Relaxed structures: AgI

In AgI, a fraction x of the Ag atoms was replaced by Na. Every composition used one cell of 8 atoms with 4 of these sites, and the atoms and the lattice relaxed.

NaAg3I4 (P-43m), relaxed in PBE (VASP):
{"group": "P-43m", "cell": {"a": 6.748}, "sites": [["Ag", "3c", 0, 0.5, 0.5], ["I", "4e", 0.2621, 0.2621, 0.7379], ["Na", "1a", 0, 0, 0]]}

Na3AgI4 (P-43m), relaxed in PBE (VASP):
{"group": "P-43m", "cell": {"a": 7.019}, "sites": [["Ag", "1b", 0.5, 0.5, 0.5], ["I", "4e", 0.2624, 0.2624, 0.2624], ["Na", "3d", 0, 0, 0.5]]}
